Relaxed structures: Mg4CdSe5

In Mg4CdSe5, every Se atom was replaced by S or Te. Each began in the structure of Mg4CdSe5, and the atoms and the lattice relaxed within its symmetry.

Mg4CdSe5 (R3m), relaxed in PBE+D3(BJ) (SIESTA):
{"group": "R3m", "cell": {"a": 4.248, "c": 51.927}, "sites": [["Cd", "3a", 0, 0, 0.0007], ["Mg", "3a", 0, 0, 0.1994], ["Mg", "3a", 0, 0, 0.4009], ["Mg", "3a", 0, 0, 0.5986], ["Mg", "3a", 0, 0, 0.8002], ["Se", "3a", 0, 0, 0.052], ["Se", "3a", 0, 0, 0.2492], ["Se", "3a", 0, 0, 0.4507], ["Se", "3a", 0, 0, 0.6483], ["Se", "3a", 0, 0, 0.85]]}

Mg4CdS5 (R3m), relaxed in PBE (VASP):
{"group": "R3m", "cell": {"a": 4.06, "c": 49.692}, "sites": [["Cd", "3a", 0, 0, 0.0007], ["Mg", "3a", 0, 0, 0.1994], ["Mg", "3a", 0, 0, 0.4013], ["Mg", "3a", 0, 0, 0.5983], ["Mg", "3a", 0, 0, 0.8004], ["S", "3a", 0, 0, 0.0522], ["S", "3a", 0, 0, 0.249], ["S", "3a", 0, 0, 0.4509], ["S", "3a", 0, 0, 0.6478], ["S", "3a", 0, 0, 0.85]]}

Mg4CdS5 (R3m), relaxed in PBE+D3(BJ) (SIESTA):
{"group": "R3m", "cell": {"a": 4.043, "c": 49.448}, "sites": [["Cd", "3a", 0, 0, 0.0007], ["Mg", "3a", 0, 0, 0.1994], ["Mg", "3a", 0, 0, 0.4011], ["Mg", "3a", 0, 0, 0.5985], ["Mg", "3a", 0, 0, 0.8002], ["S", "3a", 0, 0, 0.0521], ["S", "3a", 0, 0, 0.2492], ["S", "3a", 0, 0, 0.4508], ["S", "3a", 0, 0, 0.648], ["S", "3a", 0, 0, 0.8499]]}

Mg4CdTe5 (R3m), relaxed in PBE+D3(BJ) (SIESTA):
{"group": "R3m", "cell": {"a": 4.583, "c": 55.975}, "sites": [["Cd", "3a", 0, 0, 0.0004], ["Mg", "3a", 0, 0, 0.1998], ["Mg", "3a", 0, 0, 0.4003], ["Mg", "3a", 0, 0, 0.5992], ["Mg", "3a", 0, 0, 0.8001], ["Te", "3a", 0, 0, 0.051], ["Te", "3a", 0, 0, 0.2497], ["Te", "3a", 0, 0, 0.4504], ["Te", "3a", 0, 0, 0.6491], ["Te", "3a", 0, 0, 0.8501]]}

Mg4CdS5 (R3m), held on the lattice of Mg4CdSe5, relaxed in PBE (VASP):
{"group": "R3m", "cell": {"a": 4.269, "c": 52.215}, "sites": [["Cd", "3a", 0, 0, 0.0003], ["Mg", "3a", 0, 0, 0.1995], ["Mg", "3a", 0, 0, 0.4012], ["Mg", "3a", 0, 0, 0.5987], ["Mg", "3a", 0, 0, 0.8004], ["S", "3a", 0, 0, 0.0519], ["S", "3a", 0, 0, 0.2491], ["S", "3a", 0, 0, 0.4508], ["S", "3a", 0, 0, 0.6482], ["S", "3a", 0, 0, 0.8499]]}

Mg4CdS5 (R3m), held on the lattice of Mg4CdSe5, relaxed in PBE+D3(BJ) (SIESTA):
{"group": "R3m", "cell": {"a": 4.248, "c": 51.927}, "sites": [["Cd", "3a", 0, 0, 0.0004], ["Mg", "3a", 0, 0, 0.1996], ["Mg", "3a", 0, 0, 0.4008], ["Mg", "3a", 0, 0, 0.5988], ["Mg", "3a", 0, 0, 0.8002], ["S", "3a", 0, 0, 0.0517], ["S", "3a", 0, 0, 0.2493], ["S", "3a", 0, 0, 0.4506], ["S", "3a", 0, 0, 0.6485], ["S", "3a", 0, 0, 0.85]]}
